Crystal record: Mn2ZnGaGe2 (Cmcm)

Mn2ZnGaGe2 was modelled from MnGaGe (I4/mmm) by replacing 50% of the Ga by Zn in an ordered pattern.

The geometry is from r2SCAN (our DFT code, 500 eV cutoff) under symmetry constraints. Values from the hybrid HSE06 (our DFT code) follow a separate relaxation.

Computing times, on virtual CPUs of a shared AMD EPYC server
Method | k-points | One run
r2SCAN (our DFT code) | 6×6×6 | 2.5 min on 2 CPUs
r2SCAN (our DFT code, second run) | 6×6×6 | 91 s on 2 CPUs
OFR2 (VASP) | 6×6×6 | not given
HSE12s (our DFT code) | 6×6×6 | 2 min on 16 CPUs
HSE06 (our DFT code) | 6×6×6 | 94 s on 16 CPUs
PBEsol+DMFT (w2dynamics) | 8×6×8 | not given
One run is the wall time to compute the 12-atom cell from scratch, at fixed geometry with those k-points, plus any analysis of its bands, orbitals and charges, which differs between methods. DMFT's k-points and times are for primitive cells, which can have fewer atoms, and one run covers its bands and all the iterations of its loop.

r2SCAN tends to overstate a metal's moments. The formation energy's elemental references include antiferromagnetic fcc Mn. HSE06 tends to make a metal's bands too wide and its moments too large, so a GGA is often nearer to measurement. The spins were started parallel, and another order may lie lower.

The crystal is orthorhombic (Cmcm). Its primitive cell in JSON:
{"lattice_angstrom": [[3.8732, 3.8732, 0.0], [3.8797, -3.8797, 0.0], [-1.9366, -1.9366, -5.9695]], "species": ["Mn", "Mn", "Mn", "Mn", "Zn", "Zn", "Ga", "Ga", "Ge", "Ge", "Ge", "Ge"], "fractional": [[0.25, 0.75, 0.0], [0.75, 0.25, 0.0], [0.75, 0.75, 0.0], [0.25, 0.25, 0.0], [0.3472, 0.5, 0.6943], [0.1528, 0.0, 0.3057], [0.8529, 0.0, 0.7057], [0.6471, 0.5, 0.2943], [0.141, 0.5, 0.282], [0.643, 0.0, 0.286], [0.359, 0.0, 0.718], [0.857, 0.5, 0.714]]}

Property | Method and value
Formation energy (eV/atom) | r2SCAN gives −0.093
Spin moment per atom (μB) | r2SCAN gives 0.81, HSE06 gives 1.34
Volume per atom (Å³) | r2SCAN gives 14.95

It has no band gap in r2SCAN, and the states at the Fermi level are mainly Mn d. It has none in HSE12s or HSE06 either. Dynamical mean-field theory (PBEsol+DMFT in w2dynamics; U = 6 eV and J = 0.76 eV on Mn d) describes the paramagnet at 600 K. Such results depend on U and J. The paramagnet is a bad metal, in which d electrons of Mn scatter too strongly to form quasiparticles, so it has no mass enhancement. It has unscreened d moments of up to 2.3 μB.

At 0 K, r2SCAN finds no imaginary vibration at the zone centre.